Relaxed structures: Bi2Sb2Se3Te3

Biaxial strain was applied to Bi2Sb2Se3Te3 in the (001) plane. Positive strain is tensile. Indices refer to the conventional cell of the ordered crystal (Cm). The atoms and the rest of the lattice relaxed, so that the only stress is the imposed one.

Bi2Sb2Se3Te3 (Cm), relaxed in PBE+D3(BJ) (VASP):
{"group": "Cm", "cell": {"a": 19.702, "b": 4.198, "c": 7.275, "beta": 97.46}, "sites": [["Bi", "2a", 0.0968, 0.5, 0.1883], ["Bi", "2a", 0.3989, 0.5, 0.2935], ["Sb", "2a", 0.1025, 0, 0.712], ["Sb", "2a", 0.4015, 0, 0.8019], ["Se", "2a", 0.1805, 0.5, 0.8879], ["Se", "2a", 0.3259, 0.5, 0.6169], ["Se", "2a", 0.4966, 0.5, 0.9976], ["Te", "2a", 0.0032, 0.5, 0.5072], ["Te", "2a", 0.1883, 0, 0.4072], ["Te", "2a", 0.3058, 0, 0.0876]]}

Bi2Sb2Se3Te3 (Cm), -3% biaxial strain in the (001) plane, relaxed in PBE+D3(BJ) (VASP):
{"group": "Cm", "cell": {"a": 19.111, "b": 4.072, "c": 7.468, "beta": 95.85}, "sites": [["Bi", "2a", 0.0981, 0.5, 0.1884], ["Bi", "2a", 0.3982, 0.5, 0.2942], ["Sb", "2a", 0.1037, 0, 0.712], ["Sb", "2a", 0.3999, 0, 0.8006], ["Se", "2a", 0.1833, 0.5, 0.8853], ["Se", "2a", 0.3224, 0.5, 0.6188], ["Se", "2a", 0.4963, 0.5, 0.9989], ["Te", "2a", 0.0036, 0.5, 0.5061], ["Te", "2a", 0.1911, 0, 0.4072], ["Te", "2a", 0.3035, 0, 0.0885]]}

Bi2Sb2Se3Te3 (Cm), -1.5% biaxial strain in the (001) plane, relaxed in PBE+D3(BJ) (VASP):
{"group": "Cm", "cell": {"a": 19.406, "b": 4.135, "c": 7.367, "beta": 96.66}, "sites": [["Bi", "2a", 0.0976, 0.5, 0.1884], ["Bi", "2a", 0.3984, 0.5, 0.294], ["Sb", "2a", 0.1031, 0, 0.7121], ["Sb", "2a", 0.4007, 0, 0.8013], ["Se", "2a", 0.182, 0.5, 0.8866], ["Se", "2a", 0.3241, 0.5, 0.6177], ["Se", "2a", 0.4964, 0.5, 0.9979], ["Te", "2a", 0.0034, 0.5, 0.5067], ["Te", "2a", 0.1898, 0, 0.4072], ["Te", "2a", 0.3045, 0, 0.0881]]}

Bi2Sb2Se3Te3 (Cm), +1.5% biaxial strain in the (001) plane, relaxed in PBE+D3(BJ) (VASP):
{"group": "Cm", "cell": {"a": 19.997, "b": 4.261, "c": 7.194, "beta": 98.32}, "sites": [["Bi", "2a", 0.096, 0.5, 0.1886], ["Bi", "2a", 0.3995, 0.5, 0.2927], ["Sb", "2a", 0.1018, 0, 0.7123], ["Sb", "2a", 0.4024, 0, 0.8021], ["Se", "2a", 0.1787, 0.5, 0.8897], ["Se", "2a", 0.3279, 0.5, 0.6155], ["Se", "2a", 0.4968, 0.5, 0.9974], ["Te", "2a", 0.003, 0.5, 0.5075], ["Te", "2a", 0.1865, 0, 0.408], ["Te", "2a", 0.3073, 0, 0.0861]]}

Bi2Sb2Se3Te3 (Cm), +3% biaxial strain in the (001) plane, relaxed in PBE+D3(BJ) (VASP):
{"group": "Cm", "cell": {"a": 20.294, "b": 4.324, "c": 7.121, "beta": 99.28}, "sites": [["Bi", "2a", 0.0997, 0, 0.709], ["Bi", "2a", 0.4049, 0, 0.8104], ["Sb", "2a", 0.0966, 0.5, 0.1984], ["Sb", "2a", 0.3989, 0.5, 0.2866], ["Se", "2a", 0.003, 0, 0.0026], ["Se", "2a", 0.1699, 0, 0.3869], ["Se", "2a", 0.3232, 0, 0.1074], ["Te", "2a", 0.191, 0.5, 0.9166], ["Te", "2a", 0.3155, 0.5, 0.5899], ["Te", "2a", 0.4972, 0, 0.4922]]}

Bi2Sb2Se3Te3 (Cm), +3% biaxial strain in the (001) plane, other dimensions held, relaxed in PBE+D3(BJ) (VASP):
{"group": "Cm", "cell": {"a": 20.292, "b": 4.324, "c": 7.279, "beta": 97.68}, "sites": [["Bi", "2a", 0.0986, 0, 0.7038], ["Bi", "2a", 0.4058, 0, 0.8148], ["Sb", "2a", 0.096, 0.5, 0.195], ["Sb", "2a", 0.3998, 0.5, 0.2914], ["Se", "2a", 0.003, 0, 0.0011], ["Se", "2a", 0.1682, 0, 0.3784], ["Se", "2a", 0.3253, 0, 0.116], ["Te", "2a", 0.1887, 0.5, 0.9078], ["Te", "2a", 0.3176, 0.5, 0.5986], ["Te", "2a", 0.4971, 0, 0.4932]]}
